Relaxed structures: InGaPAs

In InGaPAs, every P atom was replaced by N or Sb. Each began in the structure of InGaPAs, and the atoms and the lattice relaxed within its symmetry.

InGaNAs (Cm), relaxed in r2SCAN (VASP):
{"group": "Cm", "cell": {"a": 12.372, "b": 3.75, "c": 6.585, "beta": 99.98}, "sites": [["As", "2a", 0.051, 0.5, 0.1758], ["As", "2a", 0.3258, 0, 0.4587], ["Ga", "2a", 0.02, 0.5, 0.5506], ["Ga", "2a", 0.479, 0.5, 0.9525], ["In", "2a", 0.2379, 0, 0.7812], ["In", "2a", 0.2628, 0.5, 0.2096], ["N", "2a", 0.0574, 0, 0.705], ["N", "2a", 0.3162, 0.5, 0.9166]]}

InGaNAs (Cm), relaxed in PBEsol (VASP):
{"group": "Cm", "cell": {"a": 12.333, "b": 3.717, "c": 6.6, "beta": 99.67}, "sites": [["As", "2a", 0.0502, 0.5, 0.179], ["As", "2a", 0.3263, 0, 0.4575], ["Ga", "2a", 0.0214, 0.5, 0.5548], ["Ga", "2a", 0.4789, 0.5, 0.952], ["In", "2a", 0.2377, 0, 0.7798], ["In", "2a", 0.2618, 0.5, 0.2057], ["N", "2a", 0.0574, 0, 0.7065], ["N", "2a", 0.3165, 0.5, 0.9148]]}
